Computed properties of Pt5RuZn4 (P4/mmm)

Pt5RuZn4 was built from Pt5NiZn4 (P4/mmm) by replacing Ni by Ru.

How was it computed?
We optimised the atoms and lattice with plane-wave r2SCAN in VASP, keeping the symmetry. We then ran PBEsol+SOC (VASP) on the result. For comparison we relaxed it with PBEsol (VASP) and BEEF-vdW (VASP).

Computing times, on virtual CPUs of a shared Intel Xeon server
Method | k-points | One run
r2SCAN (VASP) | 11×11×2 | 2.5 min on 6 CPUs
PBEsol (VASP) | 11×11×2 | 3.7 min on 1 CPU
PBEsol+SOC (VASP) | 11×11×2 | 4 min on 6 CPUs
BEEF-vdW (VASP) | 11×11×2 | 2.6 min on 2 CPUs
One run is the wall time to compute the 10-atom cell from scratch, at fixed geometry with those k-points, plus any analysis of its bands, orbitals and charges, which differs between methods.

A machine-learned potential finds that this structure, once disturbed, distorts and gains at least 59 meV per atom. BEEF-vdW is a GGA with nonlocal correlation for dispersion forces, fitted with surface chemistry in mind. The density of states is a broadened average over interpolated bands, and can be 20% or more from the value at the Fermi level itself.

Where are the atoms?
Tetragonal, P4/mmm (No. 123), with a = 3.202 Å, c = 14.114 Å
Ru 1a (0, 0, 0)
Zn 2g (0, 0, 0.1972), 2g (0, 0, 0.3989)
Pt 1d (1/2, 1/2, 1/2), 2h (1/2, 1/2, 0.0980), 2h (1/2, 1/2, 0.2989)

What does the calculation predict?
Formation energy (eV/atom): r2SCAN gives −0.351, PBEsol gives −0.296, BEEF-vdW gives −0.308
Volume per atom (Å³): r2SCAN gives 14.47, PBEsol gives 14.22, BEEF-vdW gives 15.14
Density of states at E_F (states/eV per atom): r2SCAN gives 0.50, PBEsol gives 0.54, PBEsol+SOC gives 0.58, BEEF-vdW gives 0.56

It has no band gap in r2SCAN, and the states at the Fermi level are mainly Pt d and Ru d. The machine-learned potential MACE-MPA-0 has no result, as it relaxes the crystal to another structure.